Computed properties of RuIrO4 (Pmn21)

The starting structure is that of IrO2 (P4_2/mnm), with 1/2 of the Ir replaced by Ru in one ordered arrangement.

The geometry is from r2SCAN (VASP, 520 eV cutoff) under symmetry constraints. Values from PBEsol (VASP) and the machine-learned potential SevenNet-0 follow a separate relaxation.

Computing times, on virtual CPUs of a shared AMD EPYC server
Method | k-points | One run
r2SCAN (VASP) | 10×4×7 | not given
r2SCAN (GPAW) | 10×4×7 | 8.9 min on 8 CPUs
PBEsol (VASP) | 10×4×7 | not given
SCAN (VASP) | 10×4×7 | not given
MS1 (VASP) | 10×4×7 | not given
SevenNet-0 | n/a | under 1 s on 1 CPU
PBEsol+DMFT (w2dynamics) | 12×8×4 | not given
One run is the wall time to compute the 12-atom cell from scratch, at fixed geometry with those k-points, plus any analysis of its bands, orbitals and charges, which differs between methods. DMFT's k-points and times are for primitive cells, which can have fewer atoms, and one run covers its bands and all the iterations of its loop.

The density of states is a broadened average over interpolated bands, and can be 20% or more from the value at the Fermi level itself. The k-mesh alone can make changes of about 3% in the density of states, so its trend here is hardly resolved.

The crystal is orthorhombic (Pmn21). Its primitive cell in extended XYZ format, in Å:
12
Lattice="3.147 0 0 0 8.9938 0 0 0 4.4934" pbc="T T T"
O 1.574 6.47 0.863
O 0 4.25 1.38
O 1.574 4.744 3.627
O 0 6.981 3.113
O 1.574 2.012 0.867
O 0 8.732 1.381
O 1.574 0.262 3.628
O 0 2.524 3.11
Ru 0 5.602 0.01
Ru 1.574 3.392 2.257
Ir 0 1.143 4.486
Ir 1.574 7.851 2.239

At 0 K, local-orbital LDA in the program SIESTA finds no imaginary vibration at the zone centre.

Formation energy (eV/atom): r2SCAN gives −1.089, PBEsol gives −1.030, SevenNet-0 gives −0.917
Volume per atom (Å³): r2SCAN gives 10.60, PBEsol gives 10.45, SevenNet-0 gives 10.91
Bulk modulus (GPa): SevenNet-0 gives 243
Density of states within 0.4 eV of E_F (states/eV per atom): r2SCAN gives 0.48, PBEsol gives 0.53
Shear modulus (GPa): SevenNet-0 gives 60
Debye temperature from elasticity (K): SevenNet-0 gives 391

It has no band gap in r2SCAN, and the states at the Fermi level are mainly Ir d, Ru d and O p. Local-orbital LDA in the program SIESTA disagrees on the shear modulus, giving 100 GPa. The hybrid HSE06 in the program VASP has no result, as it failed a test of convergence. Dynamical mean-field theory (PBEsol+DMFT in w2dynamics; U = 4.8 eV and J = 0.62 eV on Ru d; a static U of 8 eV on O p) describes the paramagnet at 600 K. Such results depend on U and J, and some true Mott insulators stay metals. The paramagnet is a Fermi liquid. It has a mass enhancement of 1.2 and no large unscreened d moment.